Computed properties of Au3AsSSe3 (Cm)

Au3AsSSe3 was derived from Cu3AsSSe3 (Cm) by replacing Cu by Au.

How was it computed?
We optimised the atoms and lattice with plane-wave PBEsol in VASP, keeping the symmetry. We then ran MN15-L (VASP) on the result. For comparison we relaxed it with the machine-learned potential PET-OMat-S.

Computing times, on virtual CPUs of a shared Intel Xeon server
Method | k-points | One run
PBEsol (VASP) | 7×7×6 | not given
r2SCAN (GPAW) | 7×7×6 | 2.7 min on 8 CPUs
MN15-L (VASP) | 7×7×6 | not given
HSE06 (VASP) | 4×4×4 | not given
PET-OMat-S | n/a | under 1 s on 1 CPU
One run is the wall time to compute the 8-atom cell from scratch, at fixed geometry with those k-points, plus any analysis of its bands, orbitals and charges, which differs between methods.

A machine-learned potential finds that this structure, once disturbed, distorts and gains at least 51 meV per atom. The formation energy's elemental references include the S8 molecule. MN15-L is a nonseparable meta-GGA of the Minnesota family, fitted mostly to molecules. The density of states is a broadened average over interpolated bands, and can be 20% or more from the value at the Fermi level itself.

Where are the atoms?
{"space_group": "Cm (No. 8)", "abc_angstrom": [8.174, 8.231, 7.025], "angles": [90, 125.01, 90], "sites": [["S", "2a", 0.3606, 0, 0.2427], ["Au", "2a", 0.0017, 0, 0.9953], ["Au", "4b", 0.4805, 0.2416, 0.4767], ["As", "2a", 0.4781, 0, 0.9996], ["Se", "2a", 0.8512, 0, 0.2358], ["Se", "4b", 0.3602, 0.2451, 0.7444]]}

What is known of its stability?
At 0 K, PET-OMat-S finds a vibration that is very soft or unstable. In PBEsol it is unstable against its elements.

What does the calculation predict?
Property | Method and value
Formation energy (eV/atom) | PBEsol gives 0.097, PET-OMat-S gives 0.054
Volume per atom (Å³) | PBEsol gives 24.19, PET-OMat-S gives 25.52
Density of states at E_F (states/eV per atom) | PBEsol gives 0.46, MN15-L gives 0.30

It has no band gap in PBEsol, and the states at the Fermi level are mainly Se p and Au d.